Relaxed structures: TiGa

One point defect at a time was put into TiGa: Ga interstitial; H interstitial. The perfect cell has 32 atoms. Its lattice was held, and the atoms relaxed.

TiGa (P-1), relaxed in r2SCAN:
{"group": "P-1", "cell": {"a": 3.68, "b": 3.68, "c": 9.98, "alpha": 79.39, "beta": 79.39, "gamma": 90.0}, "sites": [["Ga", "2i", 0.2068, 0.9567, 0.5864], ["Ga", "2i", 0.4569, 0.7069, 0.0864], ["Ti", "2i", 0.0702, 0.8202, 0.8594], ["Ti", "2i", 0.3203, 0.5703, 0.3594]]}

TiGa (started in P-1), relaxed in PBEsol (doubtful: it relaxed to a cell whose proportions differ from the given one's by over 8%):
{"group": "C2/c", "cell": {"a": 5.166, "b": 5.166, "c": 9.93, "beta": 105.06}, "sites": [["Ga", "8f", 0.1683, 0.1251, 0.0867], ["Ti", "8f", 0.1955, 0.375, 0.6411]]}

A neutral Ga interstitial in TiGa (P-1), 32-atom cell, relaxed in r2SCAN:
33
Lattice="-7.3595 -0.0002 0.0006 -0.0002 -7.3595 0.0006 -1.8406 1.8391 9.6359" pbc="T T T"
Ti -1.837 -3.673 1.023
Ti -1.839 -0.012 0.983
Ti -5.519 -3.668 1.056
Ti -5.519 -0.013 1.085
Ga -7.365 -5.514 1.55
Ga -3.669 -5.513 1.552
Ga -7.369 -1.85 1.599
Ga -3.668 -1.85 1.575
Ga -7.401 -3.693 3.232
Ga -3.642 -3.684 3.228
Ga -7.547 0.009 3.186
Ga -3.489 0.001 3.181
Ti -5.513 -5.84 3.635
Ti -5.519 -1.519 3.648
Ti -1.845 -5.458 3.845
Ti -1.838 -1.904 3.846
Ga -5.522 -3.682 4.819
Ti -7.298 -0.006 5.792
Ti -3.744 0.002 5.791
Ti -7.68 -3.673 6.002
Ti -3.359 -3.679 5.989
Ga -5.533 -5.561 6.405
Ga -5.524 -1.802 6.409
Ga -1.831 -5.708 6.451
Ga -1.839 -1.649 6.456
Ga -3.691 -5.529 8.039
Ga -7.354 -5.526 8.088
Ga -7.353 -1.83 8.085
Ga -3.69 -1.829 8.062
Ti -5.508 -3.68 8.581
Ti -1.853 -3.68 8.552
Ti -5.513 0.003 8.614
Ti -1.852 0.001 8.654

A neutral Ga interstitial in TiGa (P-1), 32-atom cell, relaxed in PBEsol (doubtful: it relaxed to a cell whose proportions differ from the given one's by over 8%):
33
Lattice="-7.3057 -0.0001 0.0005 -0.0001 -7.3057 0.0005 -1.8271 1.8257 9.589" pbc="T T T"
Ti -1.824 -3.645 1.016
Ti -1.825 -0.012 0.973
Ti -5.479 -3.642 1.051
Ti -5.479 -0.012 1.077
Ga -7.312 -5.473 1.535
Ga -3.642 -5.473 1.538
Ga -7.316 -1.837 1.588
Ga -3.641 -1.836 1.562
Ga -7.349 -3.667 3.217
Ga -3.612 -3.657 3.212
Ga -7.502 0.011 3.168
Ga -3.454 0.001 3.163
Ti -5.473 -5.805 3.618
Ti -5.479 -1.499 3.631
Ti -1.832 -5.416 3.837
Ti -1.824 -1.891 3.837
Ga -5.481 -3.654 4.795
Ti -7.243 -0.006 5.753
Ti -3.718 0.002 5.752
Ti -3.326 -3.653 5.959
Ti -7.631 -3.647 5.972
Ga -1.816 -5.676 6.422
Ga -5.494 -5.523 6.374
Ga -5.484 -1.786 6.379
Ga -1.826 -1.628 6.426
Ga -3.663 -5.49 8.002
Ga -3.663 -1.815 8.027
Ga -7.3 -5.486 8.055
Ga -7.299 -1.816 8.052
Ti -5.468 -3.653 8.539
Ti -1.839 -3.653 8.512
Ti -5.472 0.002 8.574
Ti -1.838 0.001 8.616

A neutral H interstitial in TiGa (P-1), 32-atom cell, relaxed in r2SCAN:
33
Lattice="-7.3595 -0.0002 0.0006 -0.0002 -7.3595 0.0006 -1.8406 1.8391 9.6359" pbc="T T T"
Ti -1.84 -3.68 1.027
Ti -5.52 -0.002 1.03
Ti -5.521 -3.679 1.069
Ti -1.84 0 1.065
Ga -7.354 -5.529 1.583
Ga -3.685 -5.528 1.568
Ga -7.355 -1.832 1.569
Ga -3.685 -1.832 1.584
Ga -7.451 -3.678 3.203
Ga -3.589 -3.683 3.203
Ga -7.299 -0.002 3.245
Ga -3.74 0.004 3.244
Ti -1.839 -5.586 3.767
Ti -5.521 -5.419 3.795
Ti -5.519 -1.94 3.793
Ti -1.841 -1.774 3.766
H -5.52 -3.68 4.819
Ti -7.26 -3.682 5.842
Ti -3.781 -3.679 5.844
Ti -7.426 0.001 5.87
Ti -3.614 -0.002 5.87
Ga -5.518 -5.611 6.435
Ga -1.843 -5.46 6.392
Ga -1.837 -1.901 6.392
Ga -5.524 -1.75 6.434
Ga -7.369 -5.515 8.055
Ga -3.672 -5.516 8.068
Ga -7.369 -1.846 8.069
Ga -3.672 -1.845 8.052
Ti -5.519 -3.681 8.568
Ti -1.842 -3.681 8.607
Ti -5.52 0 8.61
Ti -1.84 0 8.571

A neutral H interstitial in TiGa (P-1), 32-atom cell, relaxed in PBEsol (doubtful: it relaxed to a cell whose proportions differ from the given one's by over 8%):
33
Lattice="-7.3057 -0.0001 0.0005 -0.0001 -7.3057 0.0005 -1.8271 1.8257 9.589" pbc="T T T"
Ti -1.827 -3.654 1.021
Ti -5.48 -0.001 1.025
Ti -5.48 -3.653 1.058
Ti -1.827 0 1.055
Ga -7.301 -5.487 1.571
Ga -3.658 -5.487 1.558
Ga -7.302 -1.82 1.558
Ga -3.657 -1.819 1.573
Ga -7.394 -3.651 3.195
Ga -3.566 -3.656 3.196
Ga -7.246 -0.002 3.232
Ga -3.713 0.003 3.232
Ti -1.825 -5.544 3.752
Ti -5.481 -5.385 3.775
Ti -5.478 -1.921 3.773
Ti -1.828 -1.761 3.751
H -5.48 -3.653 4.795
Ti -7.212 -3.655 5.816
Ti -3.747 -3.652 5.817
Ti -7.371 0.001 5.838
Ti -3.588 -0.002 5.838
Ga -5.477 -5.567 6.395
Ga -1.829 -5.42 6.358
Ga -1.823 -1.887 6.357
Ga -5.483 -1.74 6.394
Ga -7.314 -5.475 8.02
Ga -3.646 -5.476 8.032
Ga -7.314 -1.831 8.032
Ga -3.646 -1.831 8.017
Ti -5.479 -3.654 8.532
Ti -1.827 0 8.534
Ti -1.828 -3.654 8.565
Ti -5.48 0 8.569
